Relaxed structures: YSi2

In YSi2, one Si atom in 16 was replaced by Ga or In. All runs used one cell of 24 atoms, in which the atoms and the lattice relaxed.

Ga substituting for Si in YSi2 (P6/mmm), 1 in 16, relaxed in PBEsol (GPAW):
{"group": "P-6m2", "cell": {"a": 8.176, "c": 7.766}, "sites": [["Ga", "1a", 0, 0, 0], ["Si", "1b", 0, 0, 0.5], ["Si", "1e", "2/3", "1/3", 0], ["Si", "1f", "2/3", "1/3", 0.5], ["Si", "3j", 0.1704, 0.3407, 0], ["Si", "3j", 0.5018, 0.0036, 0], ["Si", "3k", 0.167, 0.334, 0.5], ["Si", "3k", 0.5003, 0.0006, 0.5], ["Y", "2h", "1/3", "2/3", 0.2521], ["Y", "6n", 0.3381, 0.169, 0.2535]]}

In substituting for Si in YSi2 (P6/mmm), 1 in 16, relaxed in PBEsol (GPAW):
{"group": "P-6m2", "cell": {"a": 8.245, "c": 7.782}, "sites": [["In", "1b", 0, 0, 0.5], ["Si", "1a", 0, 0, 0], ["Si", "1e", "2/3", "1/3", 0], ["Si", "1f", "2/3", "1/3", 0.5], ["Si", "3j", 0.1668, 0.3337, 0], ["Si", "3j", 0.5004, 0.0007, 0], ["Si", "3k", 0.1767, 0.3534, 0.5], ["Si", "3k", 0.5037, 0.0074, 0.5], ["Y", "2h", "1/3", "2/3", 0.2451], ["Y", "6n", 0.3439, 0.172, 0.2432]]}
